Relaxed structures: Ru4AsP

In Ru4AsP, every As atom was replaced by Ge, Sb or Bi. Each began in the structure of Ru4AsP, and the atoms and the lattice relaxed within its symmetry.

Ru4AsP (P4mm), relaxed in LAK (VASP):
{"group": "P4mm", "cell": {"a": 3.854, "c": 5.932}, "sites": [["As", "1b", 0.5, 0.5, 0.2527], ["P", "1a", 0, 0, 0.7564], ["Ru", "1a", 0, 0, 0.3789], ["Ru", "1b", 0.5, 0.5, 0.6507], ["Ru", "2c", 0, 0.5, 0.9806]]}

Ru4GeP (P4mm), relaxed in PBEsol (Quantum ESPRESSO):
{"group": "P4mm", "cell": {"a": 3.755, "c": 5.902}, "sites": [["Ge", "1b", 0.5, 0.5, 0.2672], ["P", "1a", 0, 0, 0.7404], ["Ru", "1a", 0, 0, 0.3592], ["Ru", "1b", 0.5, 0.5, 0.6659], ["Ru", "2c", 0, 0.5, 0.9837]]}

Ru4SbP (P4mm), unstable to distortion according to a learned potential, relaxed in PBEsol (Quantum ESPRESSO):
{"group": "P4mm", "cell": {"a": 3.819, "c": 6.171}, "sites": [["P", "1a", 0, 0, 0.7457], ["Ru", "1a", 0, 0, 0.3805], ["Ru", "1b", 0.5, 0.5, 0.672], ["Ru", "2c", 0, 0.5, 0.9672], ["Sb", "1b", 0.5, 0.5, 0.2673]]}

Ru4BiP (P4mm), unstable to distortion according to a learned potential, relaxed in PBEsol (Quantum ESPRESSO):
{"group": "P4mm", "cell": {"a": 3.829, "c": 6.408}, "sites": [["Bi", "1b", 0.5, 0.5, 0.2676], ["P", "1a", 0, 0, 0.7466], ["Ru", "1a", 0, 0, 0.4017], ["Ru", "1b", 0.5, 0.5, 0.674], ["Ru", "2c", 0, 0.5, 0.9551]]}

Ru4BiP (P4mm), unstable to distortion according to a learned potential, relaxed in LAK (VASP):
{"group": "P4mm", "cell": {"a": 3.92, "c": 6.539}, "sites": [["Bi", "1b", 0.5, 0.5, 0.2646], ["P", "1a", 0, 0, 0.7516], ["Ru", "1a", 0, 0, 0.4133], ["Ru", "1b", 0.5, 0.5, 0.6729], ["Ru", "2c", 0, 0.5, 0.9488]]}

Ru4SbP (P4mm), held on the lattice of Ru4AsP, relaxed in r2SCAN (VASP):
{"group": "P4mm", "cell": {"a": 3.809, "c": 5.867}, "sites": [["P", "1a", 0, 0, 0.7471], ["Ru", "1a", 0, 0, 0.3701], ["Ru", "1b", 0.5, 0.5, 0.6745], ["Ru", "2c", 0, 0.5, 0.9708], ["Sb", "1b", 0.5, 0.5, 0.2666]]}

Ru4SbP (P4mm), held on the lattice of Ru4AsP, relaxed in PBEsol (Quantum ESPRESSO):
{"group": "P4mm", "cell": {"a": 3.776, "c": 5.864}, "sites": [["P", "1a", 0, 0, 0.7442], ["Ru", "1a", 0, 0, 0.3675], ["Ru", "1b", 0.5, 0.5, 0.6755], ["Ru", "2c", 0, 0.5, 0.9722], ["Sb", "1b", 0.5, 0.5, 0.2685]]}
